Relaxed structures: Ga8N2AsP3Sb2

In Ga8N2AsP3Sb2, every Ga atom was replaced by B, Al or In. Each began in the structure of Ga8N2AsP3Sb2, and the atoms and the lattice relaxed within its symmetry.

Ga8N2AsP3Sb2 (C2), relaxed in r2SCAN (VASP):
{"group": "C2", "cell": {"a": 7.693, "b": 10.559, "c": 7.697, "beta": 90.01}, "sites": [["As", "2a", 0, 0.4999, 0], ["Ga", "4c", 0.0473, 0.1297, 0.7496], ["Ga", "4c", 0.0474, 0.6319, 0.2568], ["Ga", "4c", 0.2444, 0.8672, 0.0495], ["Ga", "4c", 0.2494, 0.3712, 0.5455], ["N", "4c", 0.2499, 0.75, 0.2537], ["P", "2a", 0, 0, 0], ["P", "2b", 0, 0.0001, 0.5], ["P", "2b", 0, 0.4999, 0.5], ["Sb", "4c", 0.2498, 0.2501, 0.2496]]}

B8N2AsP3Sb2 (C2), relaxed in PBEsol (VASP):
{"group": "C2", "cell": {"a": 6.427, "b": 8.734, "c": 6.43, "beta": 90.0}, "sites": [["As", "2a", 0, 0.4998, 0], ["B", "4c", 0.061, 0.1289, 0.7496], ["B", "4c", 0.0612, 0.6323, 0.26], ["B", "4c", 0.2416, 0.8662, 0.0626], ["B", "4c", 0.2487, 0.3725, 0.5594], ["N", "4c", 0.2495, 0.7501, 0.254], ["P", "2a", 0, 0.999, 0], ["P", "2b", 0, 0.0003, 0.5], ["P", "2b", 0, 0.5009, 0.5], ["Sb", "4c", 0.2498, 0.75, 0.7494]]}

Al8N2AsP3Sb2 (C2), relaxed in PBEsol (VASP):
{"group": "C2", "cell": {"a": 7.688, "b": 10.36, "c": 7.692, "beta": 90.01}, "sites": [["Al", "4c", 0.0531, 0.6336, 0.2571], ["Al", "4c", 0.0537, 0.1317, 0.7496], ["Al", "4c", 0.2437, 0.8652, 0.0551], ["Al", "4c", 0.2497, 0.3694, 0.5517], ["As", "2a", 0, 0.4997, 0], ["N", "4c", 0.2496, 0.75, 0.2537], ["P", "2a", 0, 0.0007, 0], ["P", "2b", 0, 0.0003, 0.5], ["P", "2b", 0, 0.4993, 0.5], ["Sb", "4c", 0.2496, 0.2501, 0.2499]]}

In8N2AsP3Sb2 (C2), relaxed in PBEsol (VASP):
{"group": "C2", "cell": {"a": 8.318, "b": 11.354, "c": 8.324, "beta": 90.01}, "sites": [["As", "2a", 0, 0.4999, 0], ["In", "4c", 0.0432, 0.1293, 0.7496], ["In", "4c", 0.0435, 0.6312, 0.2564], ["In", "4c", 0.2444, 0.8679, 0.0456], ["In", "4c", 0.2497, 0.3715, 0.5412], ["N", "4c", 0.2498, 0.25, 0.7462], ["P", "2a", 0, 0.0005, 0], ["P", "2b", 0, 0.0002, 0.5], ["P", "2b", 0, 0.4994, 0.5], ["Sb", "4c", 0.2498, 0.2501, 0.2493]]}

Al8N2AsP3Sb2 (C2), held on the lattice of Ga8N2AsP3Sb2, relaxed in r2SCAN (VASP):
{"group": "C2", "cell": {"a": 7.694, "b": 10.56, "c": 7.697, "beta": 90.01}, "sites": [["Al", "4c", 0.0524, 0.634, 0.2567], ["Al", "4c", 0.0525, 0.1318, 0.7496], ["Al", "4c", 0.2444, 0.8651, 0.054], ["Al", "4c", 0.2494, 0.369, 0.5509], ["As", "2a", 0, 0.4999, 0], ["N", "4c", 0.2498, 0.75, 0.2533], ["P", "2a", 0, 0.0002, 0], ["P", "2b", 0, 0.0001, 0.5], ["P", "2b", 0, 0.4998, 0.5], ["Sb", "4c", 0.2497, 0.25, 0.2501]]}

Al8N2AsP3Sb2 (C2), held on the lattice of Ga8N2AsP3Sb2, relaxed in PBEsol (VASP):
{"group": "C2", "cell": {"a": 7.681, "b": 10.482, "c": 7.686, "beta": 90.01}, "sites": [["Al", "4c", 0.0531, 0.6338, 0.2571], ["Al", "4c", 0.0536, 0.1317, 0.7496], ["Al", "4c", 0.2438, 0.8652, 0.0552], ["Al", "4c", 0.2495, 0.3693, 0.5517], ["As", "2a", 0, 0.4998, 0], ["N", "4c", 0.2497, 0.75, 0.2537], ["P", "2a", 0, 0.0005, 0], ["P", "2b", 0, 0.0003, 0.5], ["P", "2b", 0, 0.4994, 0.5], ["Sb", "4c", 0.2496, 0.2501, 0.2498]]}
